Relaxed structures: Zr

Films of Zr with (001) faces were cut to different thicknesses. Each has the bulk's composition, and bare surfaces. The in-plane lattice was held at the bulk's, and all atoms relaxed.

The (001) surface of Zr (Fm-3m), 4.5 Å film, relaxed in PBE (Quantum ESPRESSO):
2
Lattice="3.2025 0 0 0 3.2025 0 0 0 15.2648" pbc="T T F"
Zr 1.601 1.601 6.631
Zr 0 0 8.634

The (001) surface of Zr (Fm-3m), 6.8 Å film, relaxed in PBE (Quantum ESPRESSO):
3
Lattice="3.2025 0 0 0 3.2025 0 0 0 17.5296" pbc="T T F"
Zr 1.601 1.601 6.646
Zr 0 0 8.765
Zr 1.601 1.601 10.884

The (001) surface of Zr (Fm-3m), 6.8 Å film, relaxed in r2SCAN (VASP):
3
Lattice="3.2097 0 0 0 3.2097 0 0 0 17.5296" pbc="T T F"
Zr 1.605 1.605 6.652
Zr 0 0 8.765
Zr 1.605 1.605 10.878

The (001) surface of Zr (Fm-3m), 9.1 Å film, relaxed in PBE (Quantum ESPRESSO):
4
Lattice="3.2025 0 0 0 3.2025 0 0 0 19.7944" pbc="T T F"
Zr 1.601 1.601 6.613
Zr 0 0 8.716
Zr 1.601 1.601 11.079
Zr 0 0 13.181

The (001) surface of Zr (Fm-3m), 9.1 Å film, relaxed in r2SCAN (VASP):
4
Lattice="3.2097 0 0 0 3.2097 0 0 0 19.7944" pbc="T T F"
Zr 1.605 1.605 6.622
Zr 0 0 8.717
Zr 1.605 1.605 11.078
Zr 0 0 13.172

The (001) surface of Zr (Fm-3m), 11.3 Å film, relaxed in PBE (Quantum ESPRESSO):
5
Lattice="3.2025 0 0 0 3.2025 0 0 0 22.0592" pbc="T T F"
Zr 1.601 1.601 6.635
Zr 0 0 8.721
Zr 1.601 1.601 11.03
Zr 0 0 13.338
Zr 1.601 1.601 15.424

The (001) surface of Zr (Fm-3m), 11.3 Å film, relaxed in r2SCAN (VASP):
5
Lattice="3.2097 0 0 0 3.2097 0 0 0 22.0592" pbc="T T F"
Zr 1.605 1.605 6.643
Zr 0 0 8.721
Zr 1.605 1.605 11.03
Zr 0 0 13.338
Zr 1.605 1.605 15.416
